Pr4Ir7Ni3C4 (R-3m)

The starting structure is that of Ce2Ir5B2 (R-3m), with Ce replaced by Pr, the Ir on one of its sites replaced by Ni, and B replaced by C.

VASP relaxed the atoms and the lattice in PBE, with PBE PAW potentials (C, Ni_pv, Pr_3, Ir), a 520 eV cutoff, Gaussian smearing of 0.1 eV and 6×6×6 k-points along the computed cell's own vectors. The spins are collinear and spin–orbit coupling is left out, so no moment has an orbital part. An atom's moment is the part within a sphere round it, so the atoms' moments needn't add up to the cell's.

Computing times, on virtual CPUs of a shared server
Method | k-points | Work | Runs | Total CPU time
PBE (VASP) | 6×6×6 | 1 cell of 18 atoms, relaxed | 4 | 4.6 h
A total includes any relaxation, mostly from another method's geometry, and further runs for band edges, spin states, other properties or references, whose cells and meshes can differ.

The 4f electrons of Pr are frozen in the core, as in Pr³⁺, so no computed moment includes theirs. By Hund's rules the free ion has 3.2 μB, from spin and orbit together, and a crystal's field can lower that. The PBE formation energy is against the pure elements, each relaxed by the same method, and has no fitted corrections. In a test on known compounds, such values lay typically 0.05 eV per atom from measured enthalpies, and over 0.18 in one case of ten. It doesn't show whether the crystal is stable against other compounds.

The crystal is trigonal (R-3m). Its 18-atom cell in extended XYZ format, in Å:
18
Lattice="-5.4837 0 0 2.7419 -4.7491 0 2.7419 1.583 10.3158" pbc="T T T"
C 2.742 -1.583 8.914
C 0 -3.166 1.439
C -2.742 -1.583 1.402
C 0 0 8.876
Ni -2.742 0 0
Ni -1.371 -2.375 0
Ni 1.371 -2.375 0
Pr 0 0 4.694
Pr 0 -3.166 8.803
Pr 0 -3.166 5.622
Pr 0 0 1.513
Ir 1.388 -0.801 7.511
Ir -1.388 -0.801 7.511
Ir 2.742 -1.583 5.158
Ir -1.388 -2.365 2.805
Ir -2.742 -0.02 2.805
Ir 1.388 -2.365 2.805
Ir 2.742 -3.146 7.511

Spin moments in μB, without the 4f electrons of Pr, in the same order of atoms:
PBE: 0.00 0.00 0.00 0.00 0.00 0.00 0.00 0.00 0.00 0.00 0.00 0.00 0.00 0.00 0.00 0.00 0.00 0.00

Property | Method and value
Net spin moment of the 18-atom cell, without the 4f electrons of Pr | PBE gives 0.00 μB
Formation energy | PBE gives −0.153 eV/atom
Volume | PBE gives 14.92 Å³ per atom

In PBE the state given has no atom with a moment of 0.1 μB or more, and no gap or one of under 0.1 eV. Its spins started with sizes of 1.5 μB on Ni. The crystal was first relaxed from a start with parallel spins, and one other pattern of signs was then tried at that geometry. That ended with much the same moments as the first. An order that wasn't tried may lie lower. The relaxation kept the symmetry of the atoms and their starting spins. Any distortions of under 0.02 Å were then averaged out.